Orthorhombic Zr2PtNi from first principles

The starting structure is that of ZrNi (Cmcm), with 1/2 of the Ni replaced by Pt in one ordered arrangement.

How was it computed?
VASP relaxed the cell in PBEsol, with PBE PAW potentials (Ni, Zr_sv, Pt), a 450 eV cutoff, Gaussian smearing of 0.1 eV. A copy was also relaxed with the machine-learned potential PET-OMat-S.

Computing times, on virtual CPUs of a shared server
Method | k-points | One run
PBEsol (VASP) | 9×11×11 | 3.9 min on 1 CPU
PET-OMat-S | n/a | under 1 s on 1 CPU
One run is the wall time to compute the 4-atom cell from scratch, at fixed geometry with those k-points, plus any analysis of its bands, orbitals and charges, which differs between methods.

The density of states is a broadened average over interpolated bands, and can be 20% or more from the value at the Fermi level itself. The properties listed below are for a state with no moment on Ni. The Fermi velocity is from interpolated bands, which at times puts it 10 to 20% too low.

Where are the atoms?
The crystal is orthorhombic (Amm2). Its primitive cell in JSON:
{"lattice_angstrom": [[4.1363, 0.0, 0.0], [0.0, 1.6851, 5.0403], [0.0, -1.6851, 5.0403]], "species": ["Ni", "Zr", "Zr", "Pt"], "fractional": [[0.5, 0.9103, 0.9103], [0.0, 0.3611, 0.3611], [0.5, 0.6444, 0.6444], [0.0, 0.0842, 0.0842]]}

What does the calculation predict?
Property | PBEsol | PET-OMat-S
Formation energy (eV/atom) | −0.776 | −0.784
Volume per atom (Å³) | 17.57 | 18.14
Bulk modulus (GPa) | 167 | 150
Density of states at E_F (states/eV per atom) | 0.61 | n/a
Shear modulus (GPa) | 48 | 43
Debye temperature from elasticity (K) | 278 | 265
Highest phonon at Γ (cm⁻¹) | 198 | 186
Mean Fermi velocity (10⁵ m/s) | 3.5 | n/a

It has no band gap in PBEsol. The force field EAM has no result, as it relaxes the parent to another structure.

What is known of its stability?
At 0 K, PBEsol finds no imaginary vibration at the zone centre.